Relaxed structures: PdSnSe3

Sheets with different numbers of (001) layers were taken from layered PdSnSe3, stacked as in the bulk. Indices refer to the conventional cell of the ordered crystal (P21/m). Each sheet stands free in vacuum, and its atoms and in-plane lattice relaxed.

PdSnSe3 (P21/m), relaxed in rVV10 (our DFT code):
{"group": "P2_1/m", "cell": {"a": 6.757, "b": 3.921, "c": 9.182, "beta": 90.31}, "sites": [["Pd", "2e", 0.0832, 0.25, 0.6813], ["Se", "2e", 0.0553, 0.25, 0.1607], ["Se", "2e", 0.2079, 0.75, 0.514], ["Se", "2e", 0.3946, 0.25, 0.8517], ["Sn", "2e", 0.4133, 0.25, 0.2978]]}

PdSnSe3 (P21/m), relaxed in r2SCAN+D3(BJ)-ATM (our DFT code):
{"group": "P2_1/m", "cell": {"a": 6.578, "b": 3.827, "c": 9.207, "beta": 90.03}, "sites": [["Pd", "2e", 0.0843, 0.25, 0.6762], ["Se", "2e", 0.0589, 0.25, 0.1707], ["Se", "2e", 0.214, 0.75, 0.5121], ["Se", "2e", 0.3986, 0.25, 0.8428], ["Sn", "2e", 0.4136, 0.25, 0.3041]]}

PdSnSe3 (P21/m), relaxed in optB88-vdW (CP2K):
{"group": "P2_1/m", "cell": {"a": 6.75, "b": 3.909, "c": 9.267, "beta": 90.13}, "sites": [["Pd", "2e", 0.0816, 0.25, 0.6792], ["Se", "2e", 0.0568, 0.25, 0.1645], ["Se", "2e", 0.2066, 0.75, 0.5143], ["Se", "2e", 0.3912, 0.25, 0.8491], ["Sn", "2e", 0.4151, 0.25, 0.2982]]}

A sheet of PdSnSe3 (P21/m), 1 layer, relaxed in r2SCAN+D3(BJ) (our DFT code):
10
Lattice="6.5575 0 0 0 3.8126 0 0 0 19.4552" pbc="T T F"
Se 2.648 2.859 6.548
Se 6.181 0.953 6.697
Sn 3.854 0.953 7.917
Pd 0.579 2.859 8.1
Se 1.425 0.953 9.615
Se 5.176 2.859 9.84
Pd 6.023 0.953 11.355
Sn 2.748 2.859 11.538
Se 0.42 2.859 12.758
Se 3.953 0.953 12.907

A sheet of PdSnSe3 (P21/m), 1 layer, relaxed in rVV10 (our DFT code):
10
Lattice="6.7294 0 0 0 3.8978 0 0 0 19.4552" pbc="T T F"
Se 2.675 2.923 6.467
Se 6.344 0.974 6.616
Sn 3.943 0.974 7.852
Pd 0.577 2.923 8.058
Se 1.418 0.974 9.595
Se 5.356 2.923 9.86
Pd 6.198 0.974 11.398
Sn 2.831 2.923 11.603
Se 0.431 2.923 12.84
Se 4.099 0.974 12.988

A sheet of PdSnSe3 (P21/m), 1 layer, relaxed in r2SCAN+D3(BJ)-ATM (our DFT code):
10
Lattice="6.5666 0 0 0 3.8166 0 0 0 19.4552" pbc="T T F"
Se 2.651 2.862 6.552
Se 6.189 0.954 6.7
Sn 3.859 0.954 7.919
Pd 0.579 2.862 8.101
Se 1.426 0.954 9.614
Se 5.185 2.862 9.841
Pd 6.032 0.954 11.354
Sn 2.751 2.862 11.536
Se 0.422 2.862 12.755
Se 3.959 0.954 12.903

A sheet of PdSnSe3 (P21/m), 1 layer, relaxed in optB88-vdW (CP2K):
10
Lattice="6.7162 0 0 0 3.8901 0 0 0 19.4552" pbc="T T F"
Se 2.654 2.918 6.467
Se 6.334 0.973 6.621
Sn 3.931 0.973 7.843
Pd 0.569 2.918 8.063
Se 1.411 0.973 9.593
Se 5.35 2.918 9.863
Pd 6.192 0.973 11.392
Sn 2.831 2.918 11.613
Se 0.428 2.918 12.834
Se 4.107 0.973 12.988

A sheet of PdSnSe3 (P21/m), 2 layers, relaxed in r2SCAN+D3(BJ) (our DFT code):
20
Lattice="6.5608 0 0 0 3.8179 0 0 0 28.6345" pbc="T T F"
Se 2.67 2.863 6.559
Se 6.21 0.954 6.705
Sn 3.882 0.954 7.924
Pd 0.601 2.863 8.109
Se 1.452 0.954 9.625
Se 5.199 2.863 9.843
Pd 6.052 0.954 11.356
Sn 2.764 2.863 11.535
Se 0.435 2.863 12.766
Se 3.993 0.954 12.893
Se 2.656 2.863 15.741
Se 6.214 0.954 15.869
Sn 3.885 0.954 17.099
Pd 0.597 2.863 17.278
Se 1.449 0.954 18.791
Se 5.196 2.863 19.009
Pd 6.048 0.954 20.526
Sn 2.767 2.863 20.711
Se 0.439 2.863 21.929
Se 3.979 0.954 22.076

A sheet of PdSnSe3 (P21/m), 2 layers, relaxed in rVV10 (our DFT code):
20
Lattice="6.7408 0 0 0 3.9087 0 0 0 28.6345" pbc="T T F"
Se 2.673 2.931 6.459
Se 6.355 0.977 6.607
Sn 3.948 0.977 7.84
Pd 0.572 2.931 8.046
Se 1.42 0.977 9.584
Se 5.358 2.931 9.842
Pd 6.206 0.977 11.378
Sn 2.82 2.931 11.574
Se 0.411 2.931 12.83
Se 4.119 0.977 12.951
Se 2.712 2.931 15.684
Se 6.421 0.977 15.804
Sn 4.012 0.977 17.06
Pd 0.625 2.931 17.257
Se 1.473 0.977 18.793
Se 5.412 2.931 19.051
Pd 6.259 0.977 20.588
Sn 2.883 2.931 20.794
Se 0.476 2.931 22.027
Se 4.158 0.977 22.175

A sheet of PdSnSe3 (P21/m), 2 layers, relaxed in r2SCAN+D3(BJ)-ATM (our DFT code):
20
Lattice="6.5734 0 0 0 3.8227 0 0 0 28.6345" pbc="T T F"
Se 2.672 2.867 6.54
Se 6.218 0.956 6.685
Sn 3.887 0.956 7.902
Pd 0.598 2.867 8.086
Se 1.45 0.956 9.6
Se 5.21 2.867 9.821
Pd 6.064 0.956 11.333
Sn 2.77 2.867 11.515
Se 0.438 2.867 12.741
Se 4.002 0.956 12.871
Se 2.66 2.867 15.763
Se 6.224 0.956 15.893
Sn 3.891 0.956 17.12
Pd 0.597 2.867 17.301
Se 1.451 0.956 18.813
Se 5.211 2.867 19.035
Pd 6.063 0.956 20.548
Sn 2.774 2.867 20.732
Se 0.443 2.867 21.95
Se 3.989 0.956 22.094

A sheet of PdSnSe3 (P21/m), 2 layers, relaxed in optB88-vdW (CP2K):
20
Lattice="6.7309 0 0 0 3.8981 0 0 0 28.6345" pbc="T T F"
Se 2.667 2.924 6.411
Se 6.358 0.975 6.565
Sn 3.949 0.975 7.783
Pd 0.578 2.924 8.004
Se 1.425 0.975 9.533
Se 5.371 2.924 9.8
Pd 6.214 0.975 11.329
Sn 2.835 2.924 11.541
Se 0.423 2.924 12.778
Se 4.135 0.975 12.913
Se 2.686 2.924 15.722
Se 6.398 0.975 15.856
Sn 3.987 0.975 17.094
Pd 0.607 2.924 17.306
Se 1.45 0.975 18.835
Se 5.397 2.924 19.101
Pd 6.243 0.975 20.63
Sn 2.873 2.924 20.851
Se 0.463 2.924 22.069
Se 4.155 0.975 22.223
